Relaxed structures: ScAuGa

The crystal structure of ScAuGa was changed from P-6m2 to Imm2, C2/m or P-62m. The composition was held, and the atoms and the lattice relaxed within each structure's symmetry.

ScAuGa (P-6m2), unstable to distortion according to a learned potential, relaxed in r2SCAN (VASP):
{"group": "P-6m2", "cell": {"a": 4.4, "c": 3.282}, "sites": [["Au", "1d", "1/3", "2/3", 0.5], ["Ga", "1f", "2/3", "1/3", 0.5], ["Sc", "1a", 0, 0, 0]]}

ScAuGa (P-6m2), unstable to distortion according to a learned potential, relaxed in PBEsol (GPAW):
{"group": "P-6m2", "cell": {"a": 4.417, "c": 3.177}, "sites": [["Au", "1d", "1/3", "2/3", 0.5], ["Ga", "1f", "2/3", "1/3", 0.5], ["Sc", "1a", 0, 0, 0]]}

ScAuGa (Imm2), relaxed in PBEsol (GPAW):
{"group": "Imm2", "cell": {"a": 4.393, "b": 6.474, "c": 7.601}, "sites": [["Au", "4d", 0, 0.2425, 0.6445], ["Ga", "4d", 0, 0.2864, 0.3115], ["Sc", "2a", 0, 0, 0.9897], ["Sc", "2b", 0, 0.5, 0.9679]]}

ScAuGa (C2/m), relaxed in PBEsol (GPAW):
{"group": "C2/m", "cell": {"a": 10.003, "b": 4.377, "c": 6.494, "beta": 130.34}, "sites": [["Au", "4i", 0.1763, 0.5, 0.2049], ["Ga", "4i", 0.16, 0.5, 0.6174], ["Sc", "4i", 0.0295, 0, 0.7872]]}

ScAuGa (P-62m), relaxed in PBEsol (GPAW):
{"group": "P-62m", "cell": {"a": 7.291, "c": 3.499}, "sites": [["Au", "1a", 0, 0, 0], ["Au", "2d", "1/3", "2/3", 0.5], ["Ga", "3g", 0, 0.2735, 0.5], ["Sc", "3f", 0, 0.6077, 0]]}
